Relaxed structures: InGaAl2O6

One point defect at a time was put into InGaAl2O6: In vacancy; Ga-on-In antisite. The perfect cell has 40 atoms. Its lattice was held, and the atoms relaxed.

A neutral In vacancy in InGaAl2O6 (R3), 40-atom cell, spin-polarized, relaxed in PBE (VASP):
{"group": "R3", "cell": {"a": 10.139, "c": 13.492}, "sites": [["Al", "3a", 0, 0, 0.3313], ["Al", "3a", 0, 0, 0.8531], ["Al", "9b", 0.0005, 0.5003, 0.3492], ["Al", "9b", 0.0115, 0.5022, 0.8532], ["Ga", "3a", 0, 0, 0.6409], ["Ga", "9b", 0.0039, 0.4994, 0.6402], ["In", "9b", 0.0031, 0.5016, 0.1317], ["O", "9b", 0.0027, 0.6823, 0.5886], ["O", "9b", 0.0052, 0.1856, 0.5899], ["O", "9b", 0.0054, 0.3042, 0.0877], ["O", "9b", 0.0102, 0.1652, 0.2606], ["O", "9b", 0.0145, 0.797, 0.0838], ["O", "9b", 0.0241, 0.8675, 0.7525], ["O", "9b", 0.1727, 0.0215, 0.9235], ["O", "9b", 0.1742, 0.1376, 0.4203]]}

A neutral Ga-on-In antisite in InGaAl2O6 (R3), 40-atom cell, relaxed in PBE (VASP):
{"group": "R3", "cell": {"a": 10.139, "c": 13.492}, "sites": [["Al", "3a", 0, 0, 0.3477], ["Al", "3a", 0, 0, 0.8524], ["Al", "9b", 0.0048, 0.5028, 0.8521], ["Al", "9b", 0.1687, 0.338, 0.6834], ["Ga", "3a", 0, 0, 0.1388], ["Ga", "3a", 0, 0, 0.6415], ["Ga", "9b", 0.0004, 0.4989, 0.6418], ["In", "9b", 0.1663, 0.3336, 0.4656], ["O", "9b", 0.0033, 0.1846, 0.5888], ["O", "9b", 0.0061, 0.6831, 0.5908], ["O", "9b", 0.0073, 0.8218, 0.0886], ["O", "9b", 0.0107, 0.1568, 0.2537], ["O", "9b", 0.0109, 0.3093, 0.084], ["O", "9b", 0.0273, 0.8677, 0.7517], ["O", "9b", 0.1723, 0.0178, 0.9214], ["O", "9b", 0.1791, 0.1436, 0.4178]]}
